Crystal record: VPt3S3Se5 (P3m1)

The starting structure is that of PtSe2 (P-3m1), with 3/8 of the Se replaced by S and 1/4 of the Pt replaced by V in one ordered arrangement.

Method
rVV10: plane-wave DFT (our DFT code), gave the structure
r2SCAN+D3(BJ): meta-GGA DFT (our DFT code), relaxed for itself

Computing times, on virtual CPUs of a shared AMD EPYC server
Method | k-points | One run
rVV10 (our DFT code) | 11×11×2 | 2.5 min on 1 CPU
r2SCAN+D3(BJ) (our DFT code) | 11×11×2 | 86 s on 2 CPUs
MS0 (VASP) | 11×11×2 | not given
PBEsol+DMFT (w2dynamics) | 10×10×2 | not given
One run is the wall time to compute the 12-atom cell from scratch, at fixed geometry with those k-points, plus any analysis of its bands, orbitals and charges, which differs between methods. DMFT's k-points and times are for primitive cells, which can have fewer atoms, and one run covers its bands and all the iterations of its loop.

The formation energy's elemental references include the S8 molecule. Bulk VPt3S3Se5 was computed with parallel spins. At its relaxed geometry under rVV10, the lower of two antiparallel starts ends within 15 meV per magnetic atom, so the true order is left open. The geometry comes from the rVV10 functional, which tends to make lattice constants too large, by up to about 3%.

Structure
data_VPt3S3Se5
_symmetry_space_group_name_H-M 'P3m1'
_symmetry_Int_Tables_number 156
_cell_length_a 3.676
_cell_length_b 3.676
_cell_length_c 21.417
_cell_angle_alpha 90
_cell_angle_beta 90
_cell_angle_gamma 120
loop_
_atom_site_label
_atom_site_fract_x
_atom_site_fract_y
_atom_site_fract_z
S1 0.3333 0.6667 0.0619
S2 0.6667 0.3333 0.4415
S3 0.6667 0.3333 0.6852
V1 0 0 0.2514
Se1 0.6667 0.3333 0.1837
Se2 0.3333 0.6667 0.319
Se3 0.3333 0.6667 0.5635
Se4 0.6667 0.3333 0.9396
Se5 0.3333 0.6667 0.8076
Pt1 0 0 0.0039
Pt2 0 0 0.4994
Pt3 0 0 0.7432

Properties
Property | rVV10 | r2SCAN+D3(BJ)
Formation energy (eV/atom) | −0.438 | −0.544
Spin moment per atom (μB) | 0.10 | 0.10
Volume per atom (Å³) | 20.89 | 20.13
Bulk modulus (GPa) | 50 | n/a

It has no band gap in rVV10. The hybrid HSE06+D3(BJ) in our DFT code has no result, as its electronic state failed the program's own checks. The hybrid HSE06+D3(BJ) in the program VASP has no result, as it failed a test of convergence. Dynamical mean-field theory (PBEsol+DMFT in w2dynamics; U = 4.9 eV and J = 0.64 eV on V d; a static U of 3 eV on S p and 3 eV on Se p) describes the paramagnet at 600 K. Such results depend on U and J, and some true Mott insulators stay metals. The paramagnet is a metal whose quasiparticles are damped, so its mass enhancement is rough. It has a mass enhancement of 2.2 and unscreened d moments of up to 1.3 μB.

Stability
At 0 K, rVV10 finds no imaginary vibration at the zone centre, though r2SCAN+D3(BJ) finds it unstable, with imaginary vibration at the zone centre (down to 66i cm⁻¹).